Relaxed structures: GeSb2S2Te2

In GeSb2S2Te2, every Sb atom was replaced by Sc, As or Bi. Each began in the structure of GeSb2S2Te2, and the atoms and the lattice relaxed within its symmetry.

GeSb2S2Te2 (Imm2), unstable to distortion according to a learned potential, relaxed in PBE:
{"group": "Imm2", "cell": {"a": 5.675, "b": 5.948, "c": 13.079}, "sites": [["Ge", "2a", 0, 0, 0.0329], ["S", "2a", 0, 0, 0.2094], ["S", "2b", 0, 0.5, 0.5271], ["Sb", "2a", 0, 0, 0.5341], ["Sb", "2b", 0, 0.5, 0.7266], ["Te", "2a", 0, 0, 0.7493], ["Te", "2b", 0, 0.5, 0.9706]]}

GeSc2S2Te2 (Imm2), unstable to distortion according to a learned potential, relaxed in PBE:
{"group": "Imm2", "cell": {"a": 5.371, "b": 5.696, "c": 12.65}, "sites": [["Ge", "2a", 0, 0, 0.04], ["S", "2a", 0, 0, 0.224], ["S", "2b", 0, 0.5, 0.5264], ["Sc", "2a", 0, 0, 0.5285], ["Sc", "2b", 0, 0.5, 0.7255], ["Te", "2a", 0, 0, 0.7432], ["Te", "2b", 0, 0.5, 0.9623]]}

GeAs2S2Te2 (Imm2), unstable to distortion according to a learned potential, relaxed in PBE:
{"group": "Imm2", "cell": {"a": 5.404, "b": 5.709, "c": 12.412}, "sites": [["As", "2a", 0, 0, 0.533], ["As", "2b", 0, 0.5, 0.7225], ["Ge", "2a", 0, 0, 0.0337], ["S", "2a", 0, 0, 0.2186], ["S", "2b", 0, 0.5, 0.5296], ["Te", "2a", 0, 0, 0.7426], ["Te", "2b", 0, 0.5, 0.97]]}

GeBi2S2Te2 (Imm2), unstable to distortion according to a learned potential, relaxed in PBE:
{"group": "Imm2", "cell": {"a": 5.674, "b": 6.056, "c": 13.841}, "sites": [["Bi", "2a", 0, 0, 0.5451], ["Bi", "2b", 0, 0.5, 0.7289], ["Ge", "2a", 0, 0, 0.0289], ["S", "2a", 0, 0, 0.1954], ["S", "2b", 0, 0.5, 0.5314], ["Te", "2a", 0, 0, 0.756], ["Te", "2b", 0, 0.5, 0.9642]]}

GeAs2S2Te2 (Imm2), held on the lattice of GeSb2S2Te2, relaxed in PBE:
{"group": "Imm2", "cell": {"a": 5.675, "b": 5.948, "c": 13.081}, "sites": [["As", "2a", 0, 0, 0.5347], ["As", "2b", 0, 0.5, 0.7149], ["Ge", "2a", 0, 0, 0.0397], ["S", "2a", 0, 0, 0.2131], ["S", "2b", 0, 0.5, 0.5388], ["Te", "2a", 0, 0, 0.7313], ["Te", "2b", 0, 0.5, 0.9774]]}
